Crystal record: K2B4BiPO12 (P-1)

K2B4BiPO12 was derived from KB2SbO6 (R-3) by replacing Sb by Bi, then replacing 50% of the Bi by P in an ordered pattern.

VASP relaxed the cell in HSE06, with PBE PAW potentials (B, O, P, K_sv, Bi_d), a 520 eV cutoff, Gaussian smearing of 0.02 eV, 25% exact exchange screened at 0.2 1/Å, and energies, forces and stresses corrected to twice the k-points along each axis by r2SCAN's change. A copy was also relaxed with r2SCAN (VASP) and the machine-learned potential SevenNet-0.

Computing times, on virtual CPUs of a shared Intel Xeon server
Method | k-points | One run
HSE06 (VASP) | 3×3×2 | 12 min on 16 CPUs
r2SCAN (VASP) | 4×4×3 | 4 min on 4 CPUs
r2SCAN+rVV10 (VASP) | 4×4×3 | 13 min on 1 CPU
HLE17 (VASP) | 4×4×3 | 20 min on 2 CPUs
r2SCANh (VASP) | 3×3×2 | 6.2 min on 16 CPUs
SevenNet-0 | n/a | under 1 s on 1 CPU
One run is the wall time to compute the 20-atom cell from scratch, at fixed geometry with those k-points, plus any analysis of its bands, orbitals and charges, which differs between methods. Semilocal runs correct the energies, forces and stresses of HSE06 (VASP) for a coarse k-mesh, and a single run's time leaves them out.

Spin-orbit coupling is left out of the properties listed below, though the crystal holds Bi. The formation energy's elemental references include orthorhombic P. The HSE06 k-mesh is coarse, which can put its gap about 0.1 eV off.

Triclinic, P-1 (No. 2), with a = 4.684 Å, b = 6.744 Å, c = 8.304 Å, α = 77.1°, β = 89.4°, γ = 69.9°
B 2i (0.102, 0.328, 0.842), 2i (0.577, 0.338, 0.377)
O 2i (0.024, 0.651, 0.311), 2i (0.522, 0.289, 0.230), 2i (0.369, 0.335, 0.496), 2i (0.055, 0.691, 0.019), 2i (0.600, 0.697, 0.133), 2i (0.133, 0.663, 0.589)
K 2i (0.214, 0.007, 0.266)
P 1g (0, 1/2, 1/2)
Bi 1e (1/2, 1/2, 0)

At 0 K, SevenNet-0 finds no imaginary vibration in a supercell of 80 atoms. Its HSE06 energy of mixing from KB2BiO6 and KB2PO6 in the R-3 structure is +25 meV/atom.

Property | HSE06 | r2SCAN | SevenNet-0
Band gap (eV) | 3.59 | 2.26 | n/a
Formation energy (eV/atom) | −2.046 | −2.142 | −1.977
Volume per atom (Å³) | 11.97 | 11.89 | 12.36
Bulk modulus (GPa) | n/a | n/a | 53

In HSE06 the gap is direct in this ordered cell; the valence edge is mainly O p; the conduction edge is mainly O p and Bi s.